Relaxed structures: TaNbCo6

In TaNbCo6, every Co atom was replaced by Ni or Pt. Each began in the structure of TaNbCo6, and the atoms and the lattice relaxed within its symmetry.

TaNbPt6 (P4/mmm), held on the lattice of TaNbCo6, relaxed in PBE (VASP):
{"group": "P4/mmm", "cell": {"a": 3.631, "c": 7.262}, "sites": [["Nb", "1b", 0, 0, 0.5], ["Pt", "1c", 0.5, 0.5, 0], ["Pt", "1d", 0.5, 0.5, 0.5], ["Pt", "4i", 0, 0.5, 0.25], ["Ta", "1a", 0, 0, 0]]}
